Relaxed structures: HfTaN2

Hydrostatic pressure was applied to HfTaN2. The atoms and the lattice relaxed at each pressure.

HfTaN2 (P-6m2), at 2 GPa, relaxed in PBEsol (VASP):
{"group": "P-6m2", "cell": {"a": 3.009, "c": 5.5}, "sites": [["Hf", "1f", "2/3", "1/3", 0.5], ["N", "2g", 0, 0, 0.242], ["Ta", "1c", "1/3", "2/3", 0]]}

HfTaN2 (P-6m2), at 4 GPa, relaxed in PBEsol (VASP):
{"group": "P-6m2", "cell": {"a": 3.003, "c": 5.489}, "sites": [["Hf", "1f", "2/3", "1/3", 0.5], ["N", "2g", 0, 0, 0.2421], ["Ta", "1c", "1/3", "2/3", 0]]}

HfTaN2 (P-6m2), at 6 GPa, relaxed in PBEsol (VASP):
{"group": "P-6m2", "cell": {"a": 2.997, "c": 5.478}, "sites": [["Hf", "1f", "2/3", "1/3", 0.5], ["N", "2g", 0, 0, 0.2422], ["Ta", "1c", "1/3", "2/3", 0]]}

HfTaN2 (P-6m2), at 8 GPa, relaxed in PBEsol (VASP):
{"group": "P-6m2", "cell": {"a": 2.992, "c": 5.468}, "sites": [["Hf", "1f", "2/3", "1/3", 0.5], ["N", "2g", 0, 0, 0.2422], ["Ta", "1c", "1/3", "2/3", 0]]}
